Crystal record: Y2HfAs3 (P-3m1)

This crystal was modelled from Y2HfP3 (P-3m1) by replacing P by As.

How was it computed?
r2SCAN: meta-GGA DFT, gave the structure
HSE06: hybrid DFT, relaxed for itself

Computing times, on virtual CPUs of a shared AMD EPYC server
Method | k-points | One run
r2SCAN | 11×11×4 | 33 s on 1 CPU
r2SCAN+SOC | 11×11×4 | 2.5 min on 6 CPUs
HSE06 | 9×9×3 | 32 s on 4 CPUs
One run is the wall time to compute the 6-atom cell from scratch, at fixed geometry with those k-points, plus any analysis of its bands, orbitals and charges, which differs between methods.

The plasma energy is the unscreened one, from the bands' slopes on the Fermi surface, which was sampled on a fine grid of its own, and not on the k-mesh. It is not the plasmon's energy, which is shifted by transitions between bands. Among metals that have been measured, Drude fits to optical data mostly come within 10% of such values for simple and noble metals. They are up to about 40% lower for transition metals and their compounds, and lower still for strongly correlated ones. The mean over directions is a root mean square. Spin-orbit coupling can matter with Hf: in tests on metals with 5d elements, it lowered the plasma energy by 5% typically and 17% at most. The resistivity is only the part that phonons cause in a perfect, ordered crystal, by the Boltzmann equation with harmonic phonons and no thermal expansion. In tests, half of 74 compounds measured 1.1 to 2 times r2SCAN's value, or 1.2 to 2.1 times PBEsol's, in part from their defects. A quarter measured more, carbides often several times as much, and a few about a third less than was computed. Spin-orbit coupling is left out, and can matter with Hf: in tests with Ta, W, Re, Ir and Pt, leaving it out put the resistivity 4 to 36% low. The mean over directions is the inverse of the mean conductivity, and is near a polycrystal's value. HSE06 tends to make a metal's bands too wide and its moments too large, so a GGA is often nearer to measurement.

Where are the atoms?
The crystal is trigonal, P-3m1 (No. 164), with a = 3.997 Å, c = 9.855 Å. Its sites are As 1b (0, 0, 1/2), 2d (2/3, 1/3, 0.152); Y 2d (1/3, 2/3, 0.328); Hf 1a (0, 0, 0).

What is known of its stability?
At 0 K, r2SCAN finds no imaginary vibration in a supercell of 192 atoms.

What does the calculation predict?
Property | r2SCAN | HSE06
Formation energy (eV/atom) | −1.602 | −1.586
Volume per atom (Å³) | 22.73 | 22.61
Resistivity from phonons at 300 K (mean over directions), in μΩ cm | 26.2 | n/a
Drude plasma energy (mean over directions), in eV | 3.87 | n/a

It has no band gap in r2SCAN, and the states at the Fermi level are mainly Hf d and Y d. It has none in HSE06 either.